Relaxed structures: Ba2CuB2O6

In Ba2CuB2O6 at 12 GPa, every Ba atom was replaced by Ca, Sr or Pb. Each began in the structure of Ba2CuB2O6, and the atoms and the lattice relaxed at 12 GPa within its symmetry.

Ba2CuB2O6 (R-3m), at 12 GPa, spin-polarized, relaxed in PBE (Quantum ESPRESSO):
{"group": "R-3m", "cell": {"a": 5.3, "c": 15.635}, "sites": [["B", "6c", 0, 0, 0.4124], ["Ba", "6c", 0, 0, 0.2246], ["Cu", "3a", 0, 0, 0], ["O", "18h", 0.0321, 0.5161, 0.2541]]}

Ca2CuB2O6 (R-3m), at 12 GPa, spin-polarized, relaxed in PBE (Quantum ESPRESSO):
{"group": "R-3m", "cell": {"a": 4.973, "c": 15.36}, "sites": [["B", "6c", 0, 0, 0.4183], ["Ca", "6c", 0, 0, 0.215], ["Cu", "3a", 0, 0, 0], ["O", "18h", 0.016, 0.508, 0.246]]}

Sr2CuB2O6 (R-3m), at 12 GPa, spin-polarized, relaxed in PBE (Quantum ESPRESSO):
{"group": "R-3m", "cell": {"a": 5.117, "c": 15.356}, "sites": [["B", "6c", 0, 0, 0.4162], ["Cu", "3a", 0, 0, 0], ["O", "18h", 0.0231, 0.5116, 0.2494], ["Sr", "6c", 0, 0, 0.2224]]}

Pb2CuB2O6 (R-3m), at 12 GPa, spin-polarized, relaxed in PBE (Quantum ESPRESSO):
{"group": "R-3m", "cell": {"a": 5.171, "c": 15.461}, "sites": [["B", "6c", 0, 0, 0.4136], ["Cu", "3a", 0, 0, 0], ["O", "18h", 0.0253, 0.5127, 0.2511], ["Pb", "6c", 0, 0, 0.2205]]}
